Computed properties of VCu2Ge (I4/mmm)

VCu2Ge was derived from VNi2Ge (I4/mmm) by replacing Ni by Cu.

The geometry is from PBEsol (VASP, 500 eV cutoff) under symmetry constraints. Single-point runs followed with r2SCAN (GPAW). Values from the machine-learned potential PET-OMat-S follow a separate relaxation.

Computing times, on virtual CPUs of a shared Intel Xeon server
Method | k-points | One run
PBEsol (VASP) | 14×14×14 | not given
r2SCAN (GPAW) | 14×14×14 | 5.2 min on 6 CPUs
OFR2 (VASP) | 14×14×14 | not given
RPA@PBEsol (VASP) | n/a | not given
PET-OMat-S | n/a | under 1 s on 1 CPU
PBEsol+DMFT (w2dynamics) | 18×18×18 | not given
One run is the wall time to compute the 4-atom cell from scratch, at fixed geometry with those k-points, plus any analysis of its bands, orbitals and charges, which differs between methods. The RPA's time for a cell covers about twenty starts of its program, on the primitive cell and several k-meshes, which count as one run. DMFT's k-points and times are for primitive cells, which can have fewer atoms, and one run covers its bands and all the iterations of its loop.

Bulk VCu2Ge was computed without spin, since parallel spins gain little or nothing in it. At its relaxed geometry under PBEsol, an antiparallel start keeps its moments and ends about 5 meV per magnetic atom lower, which may be the k-mesh's error, so whether it is magnetic is left open. The Fermi velocity is from interpolated bands, which at times puts it 10 to 20% too low. The density of states is a broadened average over interpolated bands, and can be 20% or more from the value at the Fermi level itself.

The crystal is tetragonal (I4/mmm). Its primitive cell in POSCAR format:
VCu2Ge
1.0
-1.7893 1.7893 3.9793
1.7893 -1.7893 3.9793
1.7893 1.7893 -3.9793
V Cu Ge
1 2 1
Direct
0 0 0
0.75 0.25 0.5
0.25 0.75 0.5
0.5 0.5 0

At 0 K, PET-OMat-S finds it unstable, with imaginary vibration in a supercell of 32 atoms (down to 41i cm⁻¹). In PBEsol it is unstable against its elements. The RPA's numerical error is about 5 meV per atom in a crystal with a clear gap and 15 in one without (40 in a magnetic metal), or at times three times that, so it doesn't resolve smaller differences. In RPA@PBEsol (VASP), at the PBEsol geometry and so with some strain energy, this crystal's formation energy from the elements is 0.044 eV/atom.

Property | PBEsol | PET-OMat-S | r2SCAN
Formation energy (eV/atom) | 0.047 | 0.070 | n/a
Volume per atom (Å³) | 12.74 | 13.52 | n/a
Bulk modulus (GPa) | n/a | 113 | n/a
Density of states at E_F (states/eV per atom) | 0.85 | n/a | 0.79
Mean Fermi velocity (10⁵ m/s) | 3.3 | n/a | 3.7

It has no band gap in PBEsol, and the states at the Fermi level are mainly V d. Dynamical mean-field theory (PBEsol+DMFT in w2dynamics; U = 4.9 eV and J = 0.64 eV on V d) describes the paramagnet at 600 K. Such results depend on U and J. The paramagnet is a metal whose quasiparticles are damped, so its mass enhancement is rough. It has a mass enhancement of 1.9 and unscreened d moments of up to 1.1 μB.